Crystal record: Li3Rh6SiGe2 (Immm)

This crystal was modelled from LiRh2Ge (Fm-3m) by replacing 33.3% of the Ge by Si in an ordered pattern.

The geometry is from r2SCAN (our DFT code, 500 eV cutoff) under symmetry constraints. Values from the hybrid HSE06 (our DFT code), PBEsol (our DFT code) and the machine-learned potential PET-MAD-S 1.6 follow a separate relaxation.

Computing times, on virtual CPUs of a shared AMD EPYC server
Method | k-points | One run
r2SCAN (our DFT code) | 7×7×7 | 67 s on 1 CPU
PBEsol (our DFT code) | 7×7×7 | 52 s on 1 CPU
TM (VASP) | 7×7×7 | not given
r2SCAN+rVV10 (our DFT code) | 7×7×7 | 56 s on 1 CPU
HSE06 (our DFT code) | 7×7×7 | 70 s on 8 CPUs
PET-MAD-S 1.6 | n/a | under 1 s on 1 CPU
One run is the wall time to compute the 12-atom cell from scratch, at fixed geometry with those k-points, plus any analysis of its bands, orbitals and charges, which differs between methods.

HSE06 tends to make a metal's bands too wide and its moments too large, so a GGA is often nearer to measurement. The density of states is a broadened average over interpolated bands, and can be 20% or more from the value at the Fermi level itself.

data_Li3Rh6SiGe2
_symmetry_space_group_name_H-M 'Immm'
_symmetry_Int_Tables_number 71
_cell_length_a 4.116
_cell_length_b 5.823
_cell_length_c 12.346
_cell_angle_alpha 90
_cell_angle_beta 90
_cell_angle_gamma 90
loop_
_atom_site_label
_atom_site_fract_x
_atom_site_fract_y
_atom_site_fract_z
Li1 0 0 0
Li2 0 0 0.3317
Si1 0 0.5 0
Ge1 0.5 0 0.1661
Rh1 0 0.2438 0.5
Rh2 0 0.2531 0.1644

At 0 K, r2SCAN finds no imaginary vibration at the zone centre.

Property | r2SCAN | HSE06 | PBEsol | PET-MAD-S 1.6
Formation energy (eV/atom) | −0.740 | −0.916 | −0.727 | −0.739
Volume per atom (Å³) | 12.33 | 12.18 | 12.19 | 12.33
Bulk modulus (GPa) | n/a | 201 | 197 | 171
Density of states within 0.4 eV of E_F (states/eV per atom) | 0.25 | 0.19 | 0.27 | n/a
Shear modulus (GPa) | n/a | 114 | 109 | 104
Debye temperature from elasticity (K) | n/a | 507 | 495 | 483

It has no band gap in r2SCAN, and the states at the Fermi level are mainly Rh d. It has none in HSE06 either.